Relaxed structures: Al2W5

In Al2W5, a fraction x of the W atoms was replaced by Mo. Every composition used one cell of 7 atoms with 5 of these sites, and the atoms and the lattice relaxed.

Al2W5 (R-3m), relaxed in r2SCAN+D3(BJ):
{"group": "R-3m", "cell": {"a": 4.441, "c": 18.901}, "sites": [["Al", "6c", 0, 0, 0.2837], ["W", "3a", 0, 0, 0], ["W", "6c", 0, 0, 0.1372], ["W", "6c", 0, 0, 0.4303]]}

Al2W5 (R-3m), relaxed in HSE06:
{"group": "R-3m", "cell": {"a": 4.462, "c": 18.99}, "sites": [["Al", "6c", 0, 0, 0.2837], ["W", "3a", 0, 0, 0], ["W", "6c", 0, 0, 0.1359], ["W", "6c", 0, 0, 0.4326]]}

Al2W5 (R-3m), relaxed in HSEsol:
{"group": "R-3m", "cell": {"a": 4.436, "c": 18.881}, "sites": [["Al", "6c", 0, 0, 0.2837], ["W", "3a", 0, 0, 0], ["W", "6c", 0, 0, 0.136], ["W", "6c", 0, 0, 0.4324]]}

Al2MoW4 (R-3m), relaxed in PBEsol:
{"group": "R-3m", "cell": {"a": 4.439, "c": 18.935}, "sites": [["Al", "6c", 0, 0, 0.2839], ["Mo", "3a", 0, 0, 0], ["W", "6c", 0, 0, 0.1368], ["W", "6c", 0, 0, 0.4316]]}

Al2MoW4 (R-3m), relaxed in r2SCAN+D3(BJ):
{"group": "R-3m", "cell": {"a": 4.442, "c": 18.92}, "sites": [["Al", "6c", 0, 0, 0.2839], ["Mo", "3a", 0, 0, 0], ["W", "6c", 0, 0, 0.1368], ["W", "6c", 0, 0, 0.4316]]}

Al2MoW4 (R-3m), relaxed in HSE06:
{"group": "R-3m", "cell": {"a": 4.458, "c": 19.015}, "sites": [["Al", "6c", 0, 0, 0.284], ["Mo", "3a", 0, 0, 0], ["W", "6c", 0, 0, 0.1355], ["W", "6c", 0, 0, 0.4333]]}

Al2MoW4 (R-3m), relaxed in HSEsol:
{"group": "R-3m", "cell": {"a": 4.433, "c": 18.904}, "sites": [["Al", "6c", 0, 0, 0.284], ["Mo", "3a", 0, 0, 0], ["W", "6c", 0, 0, 0.1356], ["W", "6c", 0, 0, 0.4332]]}

Al2Mo3W2 (R-3m), relaxed in PBEsol:
{"group": "R-3m", "cell": {"a": 4.417, "c": 18.954}, "sites": [["Al", "6c", 0, 0, 0.2838], ["Mo", "3a", 0, 0, 0], ["Mo", "6c", 0, 0, 0.4312], ["W", "6c", 0, 0, 0.137]]}

Al2Mo3W2 (R-3m), relaxed in r2SCAN+D3(BJ):
{"group": "R-3m", "cell": {"a": 4.424, "c": 18.939}, "sites": [["Al", "6c", 0, 0, 0.2838], ["Mo", "3a", 0, 0, 0], ["Mo", "6c", 0, 0, 0.4312], ["W", "6c", 0, 0, 0.1369]]}

Al2Mo3W2 (R-3m), relaxed in HSE06:
{"group": "R-3m", "cell": {"a": 4.44, "c": 19.018}, "sites": [["Al", "6c", 0, 0, 0.284], ["Mo", "3a", 0, 0, 0], ["Mo", "6c", 0, 0, 0.4339], ["W", "6c", 0, 0, 0.1355]]}

Al2Mo3W2 (R-3m), relaxed in HSEsol:
{"group": "R-3m", "cell": {"a": 4.414, "c": 18.906}, "sites": [["Al", "6c", 0, 0, 0.2841], ["Mo", "3a", 0, 0, 0], ["Mo", "6c", 0, 0, 0.4338], ["W", "6c", 0, 0, 0.1356]]}

Al2Mo4W (R3m), relaxed in PBEsol:
{"group": "R3m", "cell": {"a": 4.416, "c": 18.905}, "sites": [["Al", "3a", 0, 0, 0.2838], ["Al", "3a", 0, 0, 0.7165], ["Mo", "3a", 0, 0, 0.432], ["Mo", "3a", 0, 0, 0.5689], ["Mo", "3a", 0, 0, 0.8629], ["Mo", "3a", 0, 0, 0.9995], ["W", "3a", 0, 0, 0.1365]]}

Al2Mo4W (R3m), relaxed in r2SCAN+D3(BJ):
{"group": "R3m", "cell": {"a": 4.423, "c": 18.898}, "sites": [["Al", "3a", 0, 0, 0.2834], ["Al", "3a", 0, 0, 0.7161], ["Mo", "3a", 0, 0, 0.0005], ["Mo", "3a", 0, 0, 0.137], ["Mo", "3a", 0, 0, 0.431], ["Mo", "3a", 0, 0, 0.5683], ["W", "3a", 0, 0, 0.8636]]}

Al2Mo4W (R3m), relaxed in HSE06:
{"group": "R3m", "cell": {"a": 4.437, "c": 18.969}, "sites": [["Al", "3a", 0, 0, 0.284], ["Al", "3a", 0, 0, 0.7164], ["Mo", "3a", 0, 0, 0.4344], ["Mo", "3a", 0, 0, 0.5664], ["Mo", "3a", 0, 0, 0.8645], ["Mo", "3a", 0, 0, 0.9994], ["W", "3a", 0, 0, 0.135]]}

Al2Mo4W (R3m), relaxed in HSEsol:
{"group": "R3m", "cell": {"a": 4.411, "c": 18.858}, "sites": [["Al", "3a", 0, 0, 0.2837], ["Al", "3a", 0, 0, 0.7159], ["Mo", "3a", 0, 0, 0.0007], ["Mo", "3a", 0, 0, 0.1357], ["Mo", "3a", 0, 0, 0.4335], ["Mo", "3a", 0, 0, 0.5657], ["W", "3a", 0, 0, 0.8648]]}

Al2Mo5 (R-3m), relaxed in r2SCAN:
{"group": "R-3m", "cell": {"a": 4.446, "c": 18.95}, "sites": [["Al", "6c", 0, 0, 0.2835], ["Mo", "3a", 0, 0, 0], ["Mo", "6c", 0, 0, 0.1361], ["Mo", "6c", 0, 0, 0.4324]]}

Al2Mo5 (R-3m), relaxed in PBEsol:
{"group": "R-3m", "cell": {"a": 4.415, "c": 18.859}, "sites": [["Al", "6c", 0, 0, 0.2835], ["Mo", "3a", 0, 0, 0], ["Mo", "6c", 0, 0, 0.1366], ["Mo", "6c", 0, 0, 0.4319]]}

Al2Mo5 (R-3m), relaxed in r2SCAN+D3(BJ):
{"group": "R-3m", "cell": {"a": 4.422, "c": 18.856}, "sites": [["Al", "6c", 0, 0, 0.2836], ["Mo", "3a", 0, 0, 0], ["Mo", "6c", 0, 0, 0.1365], ["Mo", "6c", 0, 0, 0.4317]]}

Al2Mo5 (R-3m), relaxed in HSE06:
{"group": "R-3m", "cell": {"a": 4.433, "c": 18.925}, "sites": [["Al", "6c", 0, 0, 0.2836], ["Mo", "3a", 0, 0, 0], ["Mo", "6c", 0, 0, 0.135], ["Mo", "6c", 0, 0, 0.434]]}

Al2Mo5 (R-3m), relaxed in HSEsol:
{"group": "R-3m", "cell": {"a": 4.407, "c": 18.813}, "sites": [["Al", "6c", 0, 0, 0.2837], ["Mo", "3a", 0, 0, 0], ["Mo", "6c", 0, 0, 0.1352], ["Mo", "6c", 0, 0, 0.4339]]}
